Relaxed structures: PdNi

Biaxial strain was applied to PdNi in the (0001) plane. Positive strain is tensile. Indices refer to the conventional cell of the ordered crystal (R-3m). On the cubic axes of the simpler crystal in which Ni and Pd aren't told apart, (0001) is of the type {111}. The atoms and the rest of the lattice relaxed, so that the only stress is the imposed one.

PdNi (R-3m), -1.5% biaxial strain in the (0001) plane, spin-polarized, relaxed in PBE:
{"group": "R-3m", "cell": {"a": 2.659, "c": 12.852}, "sites": [["Ni", "3a", 0, 0, 0], ["Pd", "3b", 0, 0, 0.5]]}

PdNi (R-3m), -0.75% biaxial strain in the (0001) plane, spin-polarized, relaxed in PBE:
{"group": "R-3m", "cell": {"a": 2.679, "c": 12.78}, "sites": [["Ni", "3a", 0, 0, 0], ["Pd", "3b", 0, 0, 0.5]]}

PdNi (R-3m), +0.75% biaxial strain in the (0001) plane, spin-polarized, relaxed in PBE:
{"group": "R-3m", "cell": {"a": 2.719, "c": 12.638}, "sites": [["Ni", "3a", 0, 0, 0], ["Pd", "3b", 0, 0, 0.5]]}

PdNi (R-3m), +1.5% biaxial strain in the (0001) plane, spin-polarized, relaxed in PBE:
{"group": "R-3m", "cell": {"a": 2.739, "c": 12.572}, "sites": [["Ni", "3a", 0, 0, 0], ["Pd", "3b", 0, 0, 0.5]]}

PdNi (R-3m), +1.5% biaxial strain in the (0001) plane, other dimensions held, spin-polarized, relaxed in PBE:
{"group": "R-3m", "cell": {"a": 2.739, "c": 12.708}, "sites": [["Ni", "3a", 0, 0, 0], ["Pd", "3b", 0, 0, 0.5]]}
